Relaxed structures: HfZr2TiN4

The amount of Bi in HfZr2TiN4 was varied, by putting it in place of one Zr atom (site 2 of 2) in cells of 32 and 16 atoms. In each cell the atoms and the lattice relaxed.

Bi substituting for Zr (site 2 of 2) in HfZr2TiN4 (Pmm2), 12.5% Bi, relaxed in PBE (Quantum ESPRESSO):
{"group": "Fmm2", "cell": {"a": 9.111, "b": 12.838, "c": 12.878}, "sites": [["Bi", "4a", 0, 0, 0.2559], ["Hf", "4a", 0, 0, 0.5012], ["Hf", "4a", 0, 0, 0.995], ["Hf", "8c", 0, 0.2497, 0.4974], ["N", "8b", 0.25, 0.25, 0.2555], ["N", "8b", 0.25, 0.25, 0.495], ["N", "8c", 0, 0.1249, 0.6218], ["N", "8c", 0, 0.1254, 0.8779], ["N", "8c", 0, 0.1282, 0.1172], ["N", "8c", 0, 0.1288, 0.3822], ["N", "8d", 0.2415, 0, 0.7541], ["N", "8d", 0.2499, 0, 0.9947], ["Ti", "16e", 0.2376, 0.13, 0.8764], ["Zr", "4a", 0, 0, 0.7523], ["Zr", "8c", 0, 0.2459, 0.7517], ["Zr", "16e", 0.2472, 0.1271, 0.6238]]}

Bi substituting for Zr (site 2 of 2) in HfZr2TiN4 (Pmm2), 25% Bi, relaxed in PBE (Quantum ESPRESSO):
16
Lattice="-3.2533 4.5754 0 -3.2533 -4.5754 0 3.2533 0 6.49" pbc="T T T"
N -1.627 -2.194 1.647
N -1.627 2.194 1.647
Bi -4.88 0 1.663
Zr -1.627 0 1.678
N -3.173 0 3.319
N -0.081 0 3.319
Ti 0 -2.288 3.355
Ti 0 2.288 3.355
N -1.627 -2.29 4.799
Hf 1.627 0 4.813
N -1.627 2.29 4.799
Hf -1.627 0 4.861
Zr 0 -2.288 6.415
N 0.083 0 6.407
N 3.17 0 6.407
Zr 0 2.288 6.415
